Computed properties of FeRhAu (P4/nmm)

This crystal was built from FeRhPd (P4/nmm) by replacing Pd by Au.

Structure relaxed by PBEsol in the program VASP. Also run on that structure: SCAN+rVV10 (VASP). Relaxed separately: the machine-learned potential MACE-MPA-0.

Computing times, on virtual CPUs of a shared AMD EPYC server
Method | k-points | One run
PBEsol (VASP) | 14×14×3 | not given
SCAN+rVV10 (VASP) | 14×14×3 | not given
r2SCAN (GPAW) | 14×14×3 | 4 min on 8 CPUs
MACE-MPA-0 | n/a | under 1 s on 1 CPU
PBEsol+DMFT (w2dynamics) | 18×18×4 | not given
One run is the wall time to compute the 6-atom cell from scratch, at fixed geometry with those k-points, plus any analysis of its bands, orbitals and charges, which differs between methods. DMFT's k-points and times are for primitive cells, which can have fewer atoms, and one run covers its bands and all the iterations of its loop.

The anisotropy is the energy with the spins across an axis, as a mean over such directions, less that with them along it. Here that axis is the crystal's main axis of symmetry. It is the spin-orbit part alone, with no dipolar or shape energy, for a perfectly ordered crystal at 0 K, from the magnetic force theorem on a finer k-mesh than the one listed (in the first method, 24×24×6). In tests on 17 metals, PBEsol gave the measured sign for 16, but came within a factor of two for only 10. SCAN+rVV10 is the meta-GGA SCAN with nonlocal correlation for dispersion forces. Bulk FeRhAu was computed with parallel spins. At its relaxed geometry under PBEsol, one antiparallel start ends within 15 meV per magnetic atom, so the true order is left open.

The crystal is tetragonal, P4/nmm (No. 129, origin choice 1), with a = 2.727 Å, c = 11.363 Å. Its sites are Fe 2c (1/2, 0, 0.2317); Rh 2c (0, 1/2, 0.0825); Au 2c (0, 1/2, 0.3997).

Property | PBEsol | MACE-MPA-0 | SCAN+rVV10
Formation energy (eV/atom) | 0.063 | 0.052 | n/a
Spin moment per atom (μB) | 0.97 | n/a | 1.13
Volume per atom (Å³) | 14.08 | 14.98 | n/a
Magnetocrystalline anisotropy (positive for an easy axis), in meV/atom | 0.147 | n/a | n/a

It has no band gap in PBEsol, and the states at the Fermi level are mainly Fe d and Rh d. Dynamical mean-field theory (PBEsol+DMFT in w2dynamics; U = 6.6 eV and J = 0.82 eV on Fe d; U = 4.5 eV and J = 0.67 eV on Rh d) describes the paramagnet at 600 K. Such results depend on U and J. The paramagnet is a bad metal, in which d electrons of Fe scatter too strongly to form quasiparticles, so it has no mass enhancement. It has unscreened d moments of up to 2.5 μB.

At 0 K, MACE-MPA-0 finds no imaginary vibration in a supercell of 24 atoms. In PBEsol it is unstable against its elements.